Trigonal ZrMoCSi from first principles

The starting structure is that of TaC (Fm-3m), with Ta replaced by equal parts of Zr and Mo and half of the C replaced by Si in one ordered arrangement.

The geometry is from r2SCAN (VASP, 520 eV cutoff) under symmetry constraints. Values from LDA (VASP) and the machine-learned potential PET-OMat-S follow a separate relaxation.

Computing times, on virtual CPUs of a shared server
Method | k-points | One run
r2SCAN (VASP) | 13×13×13 | not given
r2SCAN (GPAW) | 13×13×13 | 8.5 min on 8 CPUs
LDA (VASP) | 13×13×13 | not given
SCAN (VASP) | 13×13×13 | not given
PET-OMat-S | n/a | under 1 s on 1 CPU
One run is the wall time to compute the 4-atom cell from scratch, at fixed geometry with those k-points, plus any analysis of its bands, orbitals and charges, which differs between methods.

A machine-learned potential finds that this structure, once disturbed, distorts and gains at least 32 meV per atom. The density of states is a broadened average over interpolated bands, and can be 20% or more from the value at the Fermi level itself. The orbitals' densities at the program's own Fermi level add up to more than the r2SCAN density of states. Two such values in three are over 10% too low, and some by half. The formation energy's elemental references include diamond-cubic C. The Fermi velocity is from interpolated bands, which at times puts it 10 to 20% too low.

Trigonal, R3m (No. 160, hexagonal axes), with a = 3.268 Å, c = 18.879 Å
C 3a (0, 0, 0.2430)
Si 3a (0, 0, 0.7589)
Zr 3a (0, 0, 0.9778)
Mo 3a (0, 0, 0.5203)

Property | r2SCAN | LDA | PET-OMat-S
Formation energy (eV/atom) | −0.417 | −0.452 | −0.382
Volume per atom (Å³) | 14.55 | 14.02 | 14.60
Bulk modulus (GPa) | n/a | n/a | 164
Density of states at E_F (states/eV per atom) | 0.24 | 0.35 | n/a
Mean Fermi velocity (10⁵ m/s) | 3.2 | 3.4 | n/a

It has no band gap in r2SCAN, and the states at the Fermi level are mainly Mo d and Zr d.

At 0 K, PET-OMat-S finds it unstable, with imaginary vibration in a supercell of 16 atoms (down to 148i cm⁻¹).